Computed properties of NbZr2Te6 (C2/m)

This crystal was derived from TaPt2Se6 (C2/m; itself made from PtSe2 by substitution) by replacing Se by Te, then replacing Ta by Nb, then replacing Pt by Zr.

Method
VASP relaxed the cell in PBEsol, with PBE PAW potentials (Zr_sv, Nb_sv, Te), a 450 eV cutoff, Gaussian smearing of 0.1 eV. A copy was also relaxed with the machine-learned potential PET-OMat-S.

Computing times, on virtual CPUs of a shared Intel Xeon server
Method | k-points | One run
PBEsol (VASP) | 8×6×8 | 3.1 min on 4 CPUs
SCAN (VASP) | 8×6×8 | 13 min on 4 CPUs
PET-OMat-S | n/a | under 1 s on 1 CPU
One run is the wall time to compute the 9-atom cell from scratch, at fixed geometry with those k-points, plus any analysis of its bands, orbitals and charges, which differs between methods.

The density of states is a broadened average over interpolated bands, and can be 20% or more from the value at the Fermi level itself.

Structure
The crystal is monoclinic (C2/m). Its primitive cell in POSCAR format:
NbZr2Te6
1.0
0 3.7757 0
0.0058 0 6.5877
9.8271 -1.8878 0.0076
Te Nb Zr
6 1 2
Direct
0.1076 0.2812 0.2152
0.5526 0.7261 0.1051
0.778 0.2779 0.556
0.222 0.7221 0.444
0.4474 0.2739 0.8949
0.8924 0.7188 0.7848
0 0 0
0.6641 0.0018 0.3282
0.3359 0.9982 0.6718

Properties
Formation energy (eV/atom): PBEsol gives −0.726, PET-OMat-S gives −0.730
Volume per atom (Å³): PBEsol gives 27.16, PET-OMat-S gives 30.82
Bulk modulus (GPa): PET-OMat-S gives 14
Density of states at E_F (states/eV per atom): PBEsol gives 0.55

It has no band gap in PBEsol, and the states at the Fermi level are mainly Nb d, Te p and Zr d.

Stability
At 0 K, PET-OMat-S finds no imaginary vibration in a supercell of 72 atoms.